Relaxed structures from a DFT study of Ba on Ge's site in Ge (Fd-3m)

They can include metastable forms and reference structures, such as a clean host or a free molecule. Learned potentials proposed many of the starting structures, and made any amorphous part.

A periodic cell (BaGe53, charge -2), relaxed in r2SCAN:
54
Lattice="8.5147 -8.5147 0 8.5147 0 8.5147 0 -8.5147 8.5147" pbc="T T T"
Ge 4.96 -3.555 1.909
Ba 9.238 -7.79 2.007
Ge 7.002 -5.559 2.895
Ge 2.957 -1.513 2.895
Ge 3.577 -4.935 3.47
Ge 9.179 -10.727 3.579
Ge 6.298 -7.848 3.578
Ge 7.779 -9.249 4.955
Ge 4.884 -6.397 4.956
Ge 10.68 -6.353 4.978
Ge 2.116 -3.628 4.957
Ge 7.812 -3.467 4.96
Ge 5.051 -0.703 4.959
Ge 12.081 -10.664 6.33
Ge 6.364 -4.949 6.33
Ge 9.274 -13.578 6.369
Ge 6.362 -10.667 6.353
Ge 3.452 -7.76 6.365
Ge 9.224 -7.805 6.364
Ge 7.836 -12.104 7.695
Ge 4.925 -9.194 7.695
Ge 13.523 -6.42 7.686
Ge 10.607 -3.505 7.688
Ge 10.659 -9.247 7.756
Ge 7.782 -6.371 7.756
Ge 4.967 -3.547 7.79
Ge 1.863 -6.655 7.864
Ge 8.081 -0.431 7.872
Ge 11.972 -13.571 9.029
Ge 14.995 -10.547 9.024
Ge 6.457 -13.565 9.082
Ge 3.465 -10.572 9.083
Ge 9.207 -10.667 9.166
Ge 6.362 -7.822 9.166
Ge 12.083 -7.789 9.157
Ge 9.237 -4.945 9.158
Ge 10.665 -12.103 10.537
Ge 13.524 -9.239 10.528
Ge 4.927 -6.364 10.536
Ge 7.787 -3.503 10.53
Ge 7.784 -9.245 10.588
Ge 10.655 -6.373 10.578
Ge 14.91 -13.482 11.958
Ge 6.341 -10.69 11.986
Ge 12.062 -10.634 11.958
Ge 9.222 -7.806 11.989
Ge 12.157 -16.26 12.115
Ge 9.289 -13.391 12.117
Ge 13.487 -12.057 13.373
Ge 10.648 -9.233 13.399
Ge 7.799 -6.379 13.401
Ge 14.998 -16.369 14.885
Ge 12.097 -13.444 14.868
Ge 9.171 -10.544 14.887

A periodic cell (BaGe53), relaxed in r2SCAN:
54
Lattice="8.5147 -8.5147 0 8.5147 0 8.5147 0 -8.5147 8.5147" pbc="T T T"
Ba 9.049 -7.57 2
Ge 2.533 -1.107 2.144
Ge 5.143 -3.722 2.249
Ge 7.001 -5.575 2.711
Ge 9.265 -10.713 3.499
Ge 6.189 -7.783 3.625
Ge 3.509 -5.013 3.59
Ge 7.831 -9.204 4.866
Ge 10.628 -6.414 4.876
Ge 2.124 -3.569 4.983
Ge 5.002 -0.705 4.994
Ge 4.828 -6.419 5.114
Ge 7.831 -3.401 5.136
Ge 9.264 -13.574 6.344
Ge 6.408 -10.653 6.256
Ge 9.223 -7.805 6.347
Ge 12.082 -10.662 6.376
Ge 6.355 -4.944 6.399
Ge 3.436 -7.864 6.465
Ge 7.872 -12.038 7.652
Ge 5.015 -9.264 7.731
Ge 13.466 -6.45 7.654
Ge 10.681 -3.598 7.735
Ge 10.649 -9.229 7.753
Ge 7.801 -6.386 7.758
Ge 4.957 -3.547 7.844
Ge 1.845 -6.654 7.866
Ge 8.075 -0.416 7.897
Ge 6.447 -13.532 8.949
Ge 11.95 -13.595 9.047
Ge 15.008 -10.535 9.047
Ge 3.777 -10.873 9.125
Ge 9.219 -10.65 9.175
Ge 6.392 -7.828 9.18
Ge 12.07 -7.794 9.174
Ge 9.242 -4.975 9.181
Ge 10.649 -12.099 10.537
Ge 13.515 -9.229 10.534
Ge 4.934 -6.386 10.526
Ge 7.8 -3.515 10.526
Ge 7.814 -9.234 10.604
Ge 10.647 -6.395 10.604
Ge 14.909 -13.491 11.931
Ge 12.146 -16.366 12.027
Ge 12.071 -10.65 11.963
Ge 9.235 -7.82 12.035
Ge 6.435 -10.609 12.11
Ge 9.204 -13.271 12.166
Ge 13.498 -12.079 13.348
Ge 10.671 -9.26 13.42
Ge 7.79 -6.371 13.388
Ge 12.076 -13.5 14.777
Ge 15.003 -16.357 14.869
Ge 9.277 -10.523 15.003

A periodic cell (BaGe53, charge -1, atomic moments summing to 0.6 μB), relaxed in r2SCAN:
54
Lattice="8.5147 -8.5147 0 8.5147 0 8.5147 0 -8.5147 8.5147" pbc="T T T"
Ba 9.239 -7.79 2.02
Ge 4.965 -3.55 2.007
Ge 7.07 -5.646 2.754
Ge 2.873 -1.437 2.752
Ge 3.561 -4.953 3.507
Ge 9.197 -10.763 3.589
Ge 6.264 -7.834 3.588
Ge 7.797 -9.233 4.931
Ge 10.658 -6.371 4.943
Ge 4.884 -6.389 4.995
Ge 2.126 -3.63 4.997
Ge 7.805 -3.459 5.006
Ge 5.057 -0.709 5.003
Ge 6.375 -10.656 6.332
Ge 9.26 -13.582 6.384
Ge 12.084 -10.665 6.359
Ge 3.447 -7.772 6.382
Ge 9.225 -7.804 6.361
Ge 6.363 -4.947 6.36
Ge 7.845 -12.072 7.697
Ge 4.956 -9.188 7.696
Ge 13.496 -6.425 7.693
Ge 10.603 -3.534 7.694
Ge 10.656 -9.238 7.757
Ge 7.791 -6.374 7.758
Ge 4.963 -3.551 7.815
Ge 1.855 -6.66 7.871
Ge 8.084 -0.43 7.888
Ge 11.962 -13.582 9.041
Ge 15.001 -10.544 9.035
Ge 6.428 -13.523 9.053
Ge 3.505 -10.604 9.053
Ge 9.213 -10.652 9.176
Ge 6.377 -7.819 9.175
Ge 12.073 -7.791 9.171
Ge 9.237 -4.957 9.172
Ge 10.661 -12.096 10.536
Ge 13.515 -9.242 10.53
Ge 4.936 -6.368 10.534
Ge 7.788 -3.513 10.531
Ge 7.794 -9.237 10.598
Ge 10.652 -6.377 10.593
Ge 14.906 -13.481 11.969
Ge 6.367 -10.663 12.023
Ge 12.062 -10.639 11.968
Ge 9.224 -7.805 12.009
Ge 12.194 -16.286 12.121
Ge 9.256 -13.354 12.122
Ge 13.485 -12.059 13.378
Ge 10.654 -9.235 13.407
Ge 7.796 -6.375 13.408
Ge 12.083 -13.46 14.849
Ge 15.01 -16.354 14.904
Ge 9.188 -10.534 14.906

A periodic cell (BaGe53), relaxed in r2SCAN:
54
Lattice="8.5147 -8.5147 0 8.5147 0 8.5147 0 -8.5147 8.5147" pbc="T T T"
Ba 9.19 -7.76 2.02
Ge 5.009 -3.575 2.127
Ge 2.709 -1.281 2.491
Ge 7.145 -5.721 2.597
Ge 9.239 -10.78 3.598
Ge 6.23 -7.789 3.611
Ge 3.546 -4.975 3.562
Ge 7.826 -9.204 4.904
Ge 10.637 -6.395 4.889
Ge 2.144 -3.618 5.045
Ge 5.06 -0.708 5.04
Ge 4.878 -6.38 5.066
Ge 7.818 -3.44 5.062
Ge 6.397 -10.638 6.306
Ge 9.255 -13.581 6.404
Ge 12.098 -10.655 6.395
Ge 3.444 -7.792 6.424
Ge 9.235 -7.794 6.36
Ge 6.371 -4.93 6.395
Ge 7.862 -12.03 7.7
Ge 5.001 -9.185 7.715
Ge 13.468 -6.421 7.693
Ge 10.616 -3.569 7.708
Ge 10.662 -9.219 7.764
Ge 7.808 -6.369 7.763
Ge 1.856 -6.655 7.896
Ge 4.979 -3.536 7.854
Ge 8.093 -0.418 7.889
Ge 6.388 -13.465 9.021
Ge 3.615 -10.7 9.048
Ge 11.965 -13.579 9.052
Ge 15.024 -10.519 9.054
Ge 9.228 -10.63 9.19
Ge 6.402 -7.805 9.191
Ge 12.072 -7.784 9.19
Ge 9.242 -4.962 9.194
Ge 10.665 -12.086 10.539
Ge 13.52 -9.227 10.542
Ge 4.948 -6.364 10.537
Ge 7.801 -3.508 10.541
Ge 7.814 -9.219 10.614
Ge 10.655 -6.376 10.615
Ge 14.908 -13.472 11.973
Ge 12.072 -10.636 11.975
Ge 9.234 -7.796 12.039
Ge 12.22 -16.329 12.1
Ge 9.219 -13.314 12.117
Ge 6.413 -10.626 12.072
Ge 13.491 -12.054 13.381
Ge 10.672 -9.233 13.419
Ge 7.798 -6.357 13.415
Ge 12.069 -13.477 14.81
Ge 15.018 -16.33 14.913
Ge 9.228 -10.522 14.935

A periodic cell (BaGe53, charge -2), relaxed in r2SCAN:
54
Lattice="8.5147 -8.5147 0 8.5147 0 8.5147 0 -8.5147 8.5147" pbc="T T T"
Ge 8.083 -6.649 1.805
Ge 5.166 -3.791 2.163
Ge 3.145 -1.784 3.102
Ge 6.435 -7.672 3.471
Ge 9.188 -10.644 3.613
Ge 3.536 -5.005 3.624
Ge 7.744 -9.157 4.925
Ge 10.544 -6.349 4.912
Ge 4.938 -6.45 5.015
Ge 2.073 -3.58 5.037
Ge 7.824 -3.554 4.986
Ge 4.9 -0.701 4.962
Ge 9.114 -13.424 6.395
Ge 6.315 -10.567 6.361
Ge 9.173 -7.774 6.393
Ge 6.326 -4.933 6.4
Ge 12.021 -10.632 6.454
Ge 3.386 -7.681 6.486
Ge 7.708 -12.004 7.783
Ge 4.877 -9.195 7.808
Ge 10.59 -9.185 7.832
Ge 7.745 -6.358 7.818
Ge 13.395 -6.305 7.765
Ge 10.57 -3.503 7.772
Ge 7.691 -0.354 7.805
Ge 1.751 -6.351 7.927
Ge 4.932 -3.527 7.864
Ge 14.875 -10.512 9.145
Ge 6.523 -13.65 9.201
Ge 11.931 -13.463 9.161
Ge 3.781 -10.945 9.207
Ge 9.164 -10.627 9.238
Ge 12.031 -7.754 9.236
Ge 9.176 -4.923 9.246
Ge 6.315 -7.784 9.251
Ba 1.566 -8.867 9.473
Ge 4.849 -6.351 10.618
Ge 7.748 -3.449 10.614
Ge 10.588 -12.047 10.661
Ge 7.75 -9.207 10.661
Ge 13.474 -9.161 10.653
Ge 10.602 -6.352 10.66
Ge 11.965 -16.318 12.048
Ge 9.096 -13.527 11.976
Ge 14.814 -13.409 12.011
Ge 11.986 -10.556 12.041
Ge 6.383 -10.663 12.114
Ge 9.157 -7.759 12.097
Ge 13.397 -11.991 13.446
Ge 7.696 -6.307 13.447
Ge 10.581 -9.176 13.527
Ge 14.731 -16.239 14.832
Ge 11.958 -13.438 14.849
Ge 9.067 -10.519 14.953

A periodic cell (BaGe127, charge -2), relaxed in r2SCAN:
128
Lattice="11.353 -11.353 0 11.353 0 11.353 0 -11.353 11.353" pbc="T T T"
Ba 12.067 -10.638 1.979
Ge 7.825 -6.413 2.031
Ge 4.942 -3.526 2.031
Ge 9.846 -8.422 2.938
Ge 2.933 -1.505 2.938
Ge 6.408 -7.795 3.527
Ge 3.558 -4.942 3.526
Ge 12.005 -13.567 3.623
Ge 9.137 -10.701 3.623
Ge 4.969 -6.383 4.929
Ge 7.801 -3.552 4.926
Ge 10.614 -12.092 5.011
Ge 7.741 -9.244 5.015
Ge 13.515 -9.191 5.019
Ge 10.662 -6.321 5.016
Ge 2.108 -3.611 5.015
Ge 5.031 -0.691 5.015
Ge 12.06 -16.371 6.435
Ge 9.2 -13.507 6.405
Ge 14.903 -13.485 6.378
Ge 6.336 -10.646 6.436
Ge 12.062 -10.643 6.398
Ge 3.554 -7.799 6.364
Ge 9.221 -7.802 6.379
Ge 6.385 -4.967 6.37
Ge 10.638 -14.917 7.807
Ge 7.789 -12.069 7.807
Ge 13.489 -12.069 7.805
Ge 4.924 -9.222 7.819
Ge 10.636 -9.218 7.806
Ge 16.338 -9.216 7.809
Ge 2.131 -6.429 7.82
Ge 7.802 -6.386 7.799
Ge 13.487 -6.367 7.809
Ge 4.966 -3.551 7.799
Ge 10.639 -3.503 7.818
Ge 7.849 -0.713 7.818
Ge 12.112 -19.218 9.237
Ge 9.226 -16.328 9.223
Ge 14.903 -16.331 9.22
Ge 6.377 -13.481 9.223
Ge 12.061 -13.489 9.223
Ge 17.749 -13.487 9.217
Ge 3.487 -10.593 9.235
Ge 9.216 -10.645 9.224
Ge 14.908 -10.642 9.223
Ge 6.373 -7.801 9.22
Ge 12.063 -7.798 9.223
Ge 9.219 -4.957 9.217
Ge 10.676 -17.759 10.59
Ge 7.796 -14.91 10.625
Ge 13.479 -14.914 10.638
Ge 10.64 -12.066 10.634
Ge 16.334 -12.061 10.636
Ge 4.946 -12.03 10.589
Ge 19.178 -9.259 10.586
Ge 7.791 -9.226 10.638
Ge 13.485 -9.221 10.633
Ge 10.645 -6.372 10.637
Ge 16.327 -6.379 10.626
Ge 7.811 -3.542 10.646
Ge 13.448 -3.528 10.587
Ge 1.933 -9.42 10.721
Ge 4.958 -6.393 10.651
Ge 10.841 -0.511 10.726
Ge 14.836 -19.221 11.945
Ge 20.64 -13.419 11.94
Ge 9.271 -19.208 11.974
Ge 6.383 -16.323 12.04
Ge 3.498 -13.435 11.974
Ge 12.054 -16.336 12.058
Ge 17.739 -16.319 12.051
Ge 9.216 -13.489 12.051
Ge 14.903 -13.483 12.051
Ge 6.369 -10.651 12.057
Ge 12.062 -10.643 12.056
Ge 17.755 -10.636 12.055
Ge 9.222 -7.803 12.05
Ge 14.906 -7.799 12.051
Ge 12.07 -4.951 12.056
Ge 13.514 -17.759 13.436
Ge 19.18 -12.095 13.432
Ge 4.946 -9.191 13.435
Ge 10.611 -3.525 13.432
Ge 10.632 -14.911 13.471
Ge 16.323 -14.9 13.473
Ge 7.795 -12.073 13.47
Ge 13.483 -12.066 13.469
Ge 10.64 -9.222 13.469
Ge 16.328 -9.216 13.469
Ge 7.806 -6.383 13.473
Ge 13.49 -6.378 13.47
Ge 17.737 -19.164 14.882
Ge 9.209 -16.349 14.878
Ge 14.895 -16.322 14.881
Ge 20.586 -16.315 14.882
Ge 6.358 -13.496 14.878
Ge 12.058 -13.488 14.888
Ge 17.743 -13.472 14.883
Ge 9.217 -10.648 14.888
Ge 14.905 -10.64 14.888
Ge 12.066 -7.801 14.888
Ge 14.989 -21.934 14.984
Ge 12.125 -19.071 14.985
Ge 16.325 -17.734 16.295
Ge 13.48 -14.904 16.307
Ge 19.155 -14.904 16.295
Ge 10.643 -12.062 16.303
Ge 16.322 -12.061 16.308
Ge 7.801 -9.227 16.308
Ge 13.479 -9.227 16.305
Ge 10.645 -6.384 16.307
Ge 20.58 -19.162 17.722
Ge 17.739 -16.319 17.73
Ge 9.215 -13.491 17.714
Ge 14.897 -13.479 17.722
Ge 12.06 -10.645 17.733
Ge 17.788 -21.994 17.792
Ge 14.927 -19.129 17.761
Ge 12.064 -16.269 17.791
Ge 19.161 -17.742 19.141
Ge 16.316 -14.898 19.141
Ge 13.483 -12.067 19.149
Ge 10.639 -9.222 19.149
Ge 20.637 -22.05 20.591
Ge 17.747 -19.159 20.578
Ge 14.899 -16.312 20.578
Ge 12.008 -13.421 20.593

A periodic cell (BaGe127, charge -1, atomic moments summing to 0.6 μB), relaxed in r2SCAN:
128
Lattice="11.353 -11.353 0 11.353 0 11.353 0 -11.353 11.353" pbc="T T T"
Ba 12.069 -10.635 1.976
Ge 7.834 -6.414 2.076
Ge 4.94 -3.519 2.076
Ge 9.913 -8.492 2.796
Ge 2.861 -1.436 2.793
Ge 6.399 -7.802 3.54
Ge 3.551 -4.954 3.54
Ge 12.03 -13.592 3.623
Ge 9.113 -10.677 3.623
Ge 4.971 -6.383 4.94
Ge 7.804 -3.55 4.939
Ge 10.636 -12.071 4.987
Ge 7.732 -9.235 5.034
Ge 13.492 -9.214 4.989
Ge 10.654 -6.308 5.041
Ge 2.119 -3.621 5.035
Ge 5.045 -0.699 5.041
Ge 12.053 -16.373 6.44
Ge 9.211 -13.496 6.385
Ge 14.906 -13.487 6.39
Ge 6.333 -10.653 6.44
Ge 12.063 -10.643 6.4
Ge 3.552 -7.801 6.369
Ge 9.219 -7.801 6.389
Ge 6.387 -4.966 6.376
Ge 10.64 -14.905 7.801
Ge 7.801 -12.068 7.801
Ge 13.489 -12.068 7.806
Ge 4.927 -9.22 7.822
Ge 10.638 -9.218 7.806
Ge 16.326 -9.217 7.804
Ge 2.133 -6.427 7.822
Ge 7.802 -6.383 7.805
Ge 13.488 -6.381 7.803
Ge 4.971 -3.552 7.806
Ge 10.638 -3.504 7.824
Ge 7.849 -0.715 7.823
Ge 12.11 -19.22 9.233
Ge 9.219 -16.319 9.214
Ge 14.904 -16.332 9.223
Ge 6.387 -13.488 9.215
Ge 12.06 -13.485 9.223
Ge 17.751 -13.486 9.223
Ge 3.486 -10.596 9.232
Ge 9.221 -10.646 9.223
Ge 14.905 -10.64 9.223
Ge 6.374 -7.801 9.223
Ge 12.066 -7.802 9.224
Ge 9.22 -4.956 9.223
Ge 10.687 -17.737 10.575
Ge 7.795 -14.912 10.634
Ge 13.482 -14.907 10.633
Ge 10.642 -12.065 10.637
Ge 16.328 -12.062 10.633
Ge 4.97 -12.019 10.575
Ge 19.158 -9.267 10.573
Ge 7.798 -9.224 10.633
Ge 13.485 -9.222 10.636
Ge 10.644 -6.379 10.633
Ge 16.332 -6.374 10.636
Ge 13.439 -3.549 10.574
Ge 1.932 -9.422 10.718
Ge 4.958 -6.395 10.654
Ge 7.813 -3.541 10.651
Ge 10.843 -0.51 10.725
Ge 9.238 -19.171 11.928
Ge 14.832 -19.227 11.945
Ge 3.536 -13.47 11.927
Ge 20.646 -13.414 11.941
Ge 6.386 -16.321 12.073
Ge 12.056 -16.323 12.055
Ge 17.739 -16.32 12.051
Ge 9.217 -13.489 12.053
Ge 14.903 -13.483 12.051
Ge 6.383 -10.651 12.055
Ge 12.063 -10.643 12.058
Ge 17.744 -10.635 12.053
Ge 9.223 -7.803 12.051
Ge 14.908 -7.799 12.053
Ge 12.07 -4.963 12.054
Ge 13.508 -17.753 13.426
Ge 19.175 -12.089 13.423
Ge 4.954 -9.198 13.425
Ge 10.617 -3.531 13.424
Ge 10.636 -14.905 13.472
Ge 16.322 -14.901 13.47
Ge 7.801 -12.071 13.473
Ge 13.485 -12.066 13.468
Ge 10.641 -9.221 13.468
Ge 16.325 -9.217 13.471
Ge 7.805 -6.384 13.47
Ge 13.49 -6.381 13.471
Ge 17.735 -19.166 14.883
Ge 9.222 -16.335 14.894
Ge 14.894 -16.325 14.883
Ge 20.587 -16.314 14.883
Ge 6.372 -13.484 14.895
Ge 12.06 -13.485 14.89
Ge 17.745 -13.471 14.883
Ge 9.222 -10.646 14.889
Ge 14.903 -10.641 14.889
Ge 12.066 -7.803 14.889
Ge 15.018 -21.963 14.983
Ge 12.096 -19.043 14.983
Ge 16.323 -17.736 16.294
Ge 13.481 -14.902 16.305
Ge 19.156 -14.903 16.293
Ge 10.645 -12.061 16.304
Ge 16.322 -12.06 16.305
Ge 7.804 -9.226 16.306
Ge 13.48 -9.226 16.306
Ge 10.646 -6.384 16.305
Ge 20.58 -19.16 17.719
Ge 14.916 -19.143 17.739
Ge 17.74 -16.319 17.727
Ge 9.221 -13.486 17.72
Ge 14.899 -13.479 17.719
Ge 12.062 -10.644 17.733
Ge 17.796 -21.985 17.798
Ge 12.074 -16.263 17.798
Ge 19.161 -17.741 19.135
Ge 16.318 -14.898 19.136
Ge 13.486 -12.068 19.145
Ge 10.638 -9.22 19.144
Ge 20.642 -22.046 20.588
Ge 17.739 -19.15 20.569
Ge 14.907 -16.321 20.568
Ge 12.013 -13.417 20.59

A periodic cell (BaGe127, charge -2), relaxed in r2SCAN:
128
Lattice="11.353 -11.353 0 11.353 0 11.353 0 -11.353 11.353" pbc="T T T"
Ba 12.063 -10.641 1.944
Ge 7.826 -6.409 2.043
Ge 4.949 -3.532 2.044
Ge 9.846 -8.426 2.929
Ge 2.923 -1.504 2.925
Ge 6.409 -7.797 3.52
Ge 3.555 -4.945 3.521
Ge 12.006 -13.571 3.611
Ge 9.135 -10.7 3.608
Ge 4.971 -6.383 4.93
Ge 7.802 -3.551 4.929
Ge 10.615 -12.091 5.009
Ge 7.744 -9.248 5.012
Ge 13.51 -9.196 5.01
Ge 10.666 -6.325 5.011
Ge 2.106 -3.611 5.013
Ge 5.028 -0.688 5.014
Ge 12.057 -16.372 6.427
Ge 9.2 -13.503 6.405
Ge 14.901 -13.483 6.367
Ge 6.331 -10.646 6.427
Ge 12.062 -10.643 6.393
Ge 3.555 -7.797 6.361
Ge 9.223 -7.804 6.364
Ge 6.386 -4.966 6.365
Ge 10.638 -14.919 7.809
Ge 7.787 -12.067 7.81
Ge 13.489 -12.07 7.803
Ge 4.93 -9.221 7.82
Ge 10.636 -9.217 7.805
Ge 16.338 -9.22 7.809
Ge 2.133 -6.422 7.817
Ge 7.808 -6.389 7.793
Ge 13.485 -6.368 7.809
Ge 4.965 -3.546 7.794
Ge 10.64 -3.511 7.82
Ge 7.841 -0.713 7.818
Ge 12.123 -19.213 9.233
Ge 9.225 -16.327 9.226
Ge 14.906 -16.327 9.211
Ge 6.378 -13.479 9.225
Ge 12.063 -13.49 9.217
Ge 17.747 -13.487 9.211
Ge 3.488 -10.583 9.236
Ge 9.215 -10.643 9.217
Ge 14.91 -10.644 9.217
Ge 6.378 -7.798 9.211
Ge 12.061 -7.795 9.217
Ge 9.217 -4.959 9.211
Ge 10.68 -17.761 10.595
Ge 7.795 -14.911 10.634
Ge 13.482 -14.913 10.64
Ge 10.64 -12.067 10.633
Ge 16.332 -12.065 10.639
Ge 4.946 -12.027 10.597
Ge 19.179 -9.262 10.594
Ge 7.793 -9.224 10.639
Ge 13.486 -9.221 10.632
Ge 4.971 -6.382 10.644
Ge 10.642 -6.374 10.639
Ge 16.329 -6.378 10.633
Ge 7.801 -3.554 10.645
Ge 13.445 -3.526 10.595
Ge 1.978 -9.372 10.735
Ge 10.793 -0.557 10.74
Ge 9.266 -19.202 11.976
Ge 14.861 -19.196 11.955
Ge 6.386 -16.322 12.049
Ge 9.217 -13.487 12.049
Ge 3.509 -13.443 11.978
Ge 20.615 -13.442 11.954
Ge 12.062 -10.642 12.049
Ge 14.905 -7.799 12.048
Ge 12.059 -16.334 12.055
Ge 17.737 -16.319 12.055
Ge 14.904 -13.485 12.05
Ge 6.37 -10.645 12.055
Ge 17.753 -10.641 12.054
Ge 9.218 -7.8 12.05
Ge 12.063 -4.95 12.053
Ge 13.526 -17.749 13.443
Ge 19.169 -12.107 13.442
Ge 4.957 -9.181 13.444
Ge 10.6 -3.537 13.443
Ge 10.637 -14.909 13.472
Ge 16.321 -14.901 13.482
Ge 7.796 -12.069 13.472
Ge 13.483 -12.066 13.471
Ge 10.64 -9.222 13.471
Ge 16.327 -9.219 13.471
Ge 7.804 -6.384 13.481
Ge 13.486 -6.378 13.47
Ge 17.74 -19.161 14.886
Ge 9.214 -16.344 14.873
Ge 14.897 -16.319 14.886
Ge 20.581 -16.32 14.887
Ge 6.361 -13.49 14.874
Ge 12.059 -13.487 14.886
Ge 17.738 -13.476 14.887
Ge 9.217 -10.646 14.885
Ge 14.904 -10.64 14.884
Ge 12.064 -7.8 14.884
Ge 14.99 -21.94 14.964
Ge 12.119 -19.069 14.962
Ge 16.326 -17.734 16.306
Ge 13.483 -14.898 16.318
Ge 19.152 -14.907 16.306
Ge 10.642 -12.064 16.306
Ge 16.315 -12.063 16.317
Ge 7.809 -9.223 16.318
Ge 13.481 -9.225 16.306
Ge 10.642 -6.391 16.317
Ge 20.585 -19.166 17.731
Ge 17.739 -16.319 17.736
Ge 9.215 -13.49 17.715
Ge 14.892 -13.473 17.73
Ge 12.062 -10.644 17.727
Ge 17.791 -21.992 17.779
Ge 14.922 -19.134 17.759
Ge 12.064 -16.266 17.78
Ge 19.163 -17.745 19.151
Ge 16.315 -14.896 19.151
Ge 13.478 -12.06 19.163
Ge 10.647 -9.229 19.162
Ge 20.634 -22.059 20.588
Ge 17.745 -19.16 20.578
Ge 14.898 -16.312 20.578
Ge 11.999 -13.421 20.59

A periodic cell (BaGe127), relaxed in r2SCAN:
128
Lattice="11.353 -11.353 0 11.353 0 11.353 0 -11.353 11.353" pbc="T T T"
Ba 11.958 -10.531 1.93
Ge 7.824 -6.403 2.114
Ge 4.987 -3.567 2.132
Ge 2.662 -1.241 2.473
Ge 9.909 -8.487 2.735
Ge 6.381 -7.803 3.548
Ge 3.543 -4.97 3.547
Ge 12.079 -13.593 3.594
Ge 9.078 -10.635 3.638
Ge 10.661 -12.052 4.96
Ge 13.473 -9.241 4.961
Ge 4.969 -6.381 4.964
Ge 2.146 -3.607 5.041
Ge 7.803 -3.547 4.963
Ge 5.029 -0.726 5.042
Ge 7.709 -9.213 5.071
Ge 10.635 -6.287 5.072
Ge 12.052 -16.358 6.424
Ge 9.222 -13.484 6.36
Ge 14.907 -13.487 6.41
Ge 12.06 -10.64 6.403
Ge 3.552 -7.803 6.38
Ge 9.209 -7.788 6.407
Ge 6.385 -4.962 6.386
Ge 6.32 -10.651 6.455
Ge 10.643 -14.89 7.797
Ge 7.816 -12.062 7.796
Ge 13.484 -12.063 7.817
Ge 4.925 -9.22 7.847
Ge 10.635 -9.215 7.815
Ge 16.312 -9.223 7.796
Ge 2.135 -6.408 7.818
Ge 7.795 -6.374 7.828
Ge 13.483 -6.396 7.794
Ge 4.974 -3.553 7.826
Ge 10.642 -3.503 7.847
Ge 7.83 -0.713 7.82
Ge 12.122 -19.209 9.228
Ge 9.22 -16.311 9.205
Ge 14.904 -16.332 9.228
Ge 6.403 -13.49 9.2
Ge 12.058 -13.48 9.227
Ge 17.752 -13.482 9.228
Ge 3.48 -10.594 9.249
Ge 9.223 -10.646 9.226
Ge 14.901 -10.637 9.226
Ge 6.367 -7.793 9.233
Ge 12.066 -7.802 9.225
Ge 9.215 -4.946 9.232
Ge 10.694 -17.723 10.574
Ge 7.803 -14.907 10.641
Ge 13.485 -14.903 10.639
Ge 10.645 -12.06 10.65
Ge 16.325 -12.062 10.639
Ge 4.995 -12.02 10.575
Ge 19.145 -9.273 10.575
Ge 7.802 -9.218 10.635
Ge 13.482 -9.223 10.649
Ge 10.639 -6.381 10.635
Ge 16.327 -6.383 10.641
Ge 13.44 -3.574 10.575
Ge 1.971 -9.37 10.737
Ge 4.962 -6.384 10.671
Ge 7.804 -3.541 10.67
Ge 10.791 -0.55 10.742
Ge 9.197 -19.128 11.901
Ge 3.647 -13.58 11.897
Ge 14.844 -19.207 11.971
Ge 20.626 -13.425 11.971
Ge 6.394 -16.327 12.066
Ge 12.055 -16.312 12.055
Ge 17.733 -16.313 12.065
Ge 9.219 -13.484 12.056
Ge 14.901 -13.479 12.054
Ge 6.393 -10.645 12.053
Ge 12.063 -10.641 12.069
Ge 17.735 -10.633 12.057
Ge 9.223 -7.803 12.052
Ge 14.904 -7.797 12.056
Ge 12.065 -4.971 12.054
Ge 13.501 -17.74 13.44
Ge 19.162 -12.081 13.441
Ge 4.961 -9.202 13.435
Ge 10.621 -3.542 13.435
Ge 10.642 -14.894 13.481
Ge 16.317 -14.894 13.483
Ge 7.81 -12.06 13.477
Ge 13.488 -12.064 13.482
Ge 10.64 -9.217 13.48
Ge 16.316 -9.219 13.481
Ge 7.805 -6.385 13.474
Ge 13.48 -6.388 13.478
Ge 15.014 -22.012 14.948
Ge 17.738 -19.166 14.886
Ge 9.225 -16.312 14.901
Ge 14.889 -16.317 14.891
Ge 20.585 -16.318 14.886
Ge 6.391 -13.475 14.899
Ge 12.063 -13.477 14.899
Ge 17.738 -13.467 14.893
Ge 9.227 -10.642 14.898
Ge 14.901 -10.638 14.9
Ge 12.063 -7.804 14.899
Ge 12.056 -19.009 14.993
Ge 16.324 -17.735 16.296
Ge 13.482 -14.895 16.324
Ge 19.156 -14.903 16.297
Ge 10.646 -12.06 16.321
Ge 16.316 -12.058 16.326
Ge 7.807 -9.223 16.316
Ge 13.481 -9.225 16.321
Ge 10.642 -6.386 16.317
Ge 14.906 -19.155 17.712
Ge 20.583 -19.163 17.733
Ge 17.74 -16.32 17.725
Ge 9.224 -13.483 17.733
Ge 14.895 -13.473 17.736
Ge 12.061 -10.641 17.741
Ge 17.78 -21.985 17.777
Ge 12.073 -16.25 17.807
Ge 19.159 -17.74 19.144
Ge 16.321 -14.902 19.142
Ge 13.482 -12.061 19.166
Ge 10.643 -9.222 19.164
Ge 20.632 -22.054 20.584
Ge 17.731 -19.153 20.559
Ge 14.91 -16.336 20.553
Ge 12.014 -13.411 20.604
